Relaxed structures: CoF2

Biaxial strain was applied to CoF2 in the (001) plane. Positive strain is tensile. The atoms and the rest of the lattice relaxed, so that the only stress is the imposed one.

CoF2 (P42/mnm), -1.6% biaxial strain in the (001) plane, spin-polarized, relaxed in PBEsol:
{"group": "P4_2/mnm", "cell": {"a": 4.542, "c": 3.237}, "sites": [["Co", "2a", 0, 0, 0], ["F", "4f", 0.1954, 0.8046, 0.5]]}

CoF2 (P42/mnm), -0.8% biaxial strain in the (001) plane, spin-polarized, relaxed in PBEsol:
{"group": "P4_2/mnm", "cell": {"a": 4.579, "c": 3.213}, "sites": [["Co", "2a", 0, 0, 0], ["F", "4f", 0.196, 0.804, 0.5]]}

CoF2 (P42/mnm), +0.8% biaxial strain in the (001) plane, spin-polarized, relaxed in PBEsol:
{"group": "P4_2/mnm", "cell": {"a": 4.653, "c": 3.166}, "sites": [["Co", "2a", 0, 0, 0], ["F", "4f", 0.1972, 0.8028, 0.5]]}

CoF2 (P42/mnm), +1.6% biaxial strain in the (001) plane, spin-polarized, relaxed in PBEsol:
{"group": "P4_2/mnm", "cell": {"a": 4.689, "c": 3.142}, "sites": [["Co", "2a", 0, 0, 0], ["F", "4f", 0.1977, 0.8023, 0.5]]}

CoF2 (P42/mnm), +1.6% biaxial strain in the (001) plane, other dimensions held, spin-polarized, relaxed in PBEsol:
{"group": "P4_2/mnm", "cell": {"a": 4.689, "c": 3.189}, "sites": [["Co", "2a", 0, 0, 0], ["F", "4f", 0.1967, 0.8033, 0.5]]}
